Computed properties of Ag2CdPb (Pmm2)

Ag2CdPb was built from Ag2CdTl (Pmm2; itself made from AuCd by substitution) by replacing Tl by Pb.

We optimised the atoms and lattice with plane-wave PBE in VASP, keeping the symmetry. For comparison we relaxed it with the machine-learned potential SevenNet-l3i5.

Computing times, on virtual CPUs of a shared server
Method | k-points | One run
PBE (VASP) | 11×7×7 | not given
r2SCAN+D3(BJ) (GPAW) | 11×7×7 | 2.4 min on 8 CPUs
SevenNet-l3i5 | n/a | under 1 s on 1 CPU
One run is the wall time to compute the 4-atom cell from scratch, at fixed geometry with those k-points, plus any analysis of its bands, orbitals and charges, which differs between methods.

A machine-learned potential finds that this structure, once disturbed, distorts and gains at least 12 meV per atom. The density of states is a broadened average over interpolated bands, and can be 20% or more from the value at the Fermi level itself. The Fermi velocity is from interpolated bands, which at times puts it 10 to 20% too low.

The crystal is orthorhombic (Pmm2). Its primitive cell in POSCAR format:
Ag2CdPb
1.0
3.3268 0 0
0 4.9267 0
0 0 5.4305
Ag Cd Pb
2 1 1
Direct
0.5 0.5 0.1746
0.5 0 0.8475
0 0 0.2969
0 0.5 0.681

Property | PBE | SevenNet-l3i5
Formation energy (eV/atom) | 0.050 | 0.037
Volume per atom (Å³) | 22.25 | 22.53
Bulk modulus (GPa) | 54 | 53
Density of states at E_F (states/eV per atom) | 0.31 | n/a
Shear modulus (GPa) | 8 | 5
Debye temperature from elasticity (K) | 106 | 88
Highest phonon at Γ (cm⁻¹) | 121 | 119
Mean Fermi velocity (10⁵ m/s) | 8.8 | n/a

It has no band gap in PBE.

At 0 K, PBE finds no imaginary vibration at the zone centre, though SevenNet-l3i5 finds it unstable, with imaginary vibration in a supercell of 64 atoms (down to 29i cm⁻¹). In PBE it is unstable against its elements.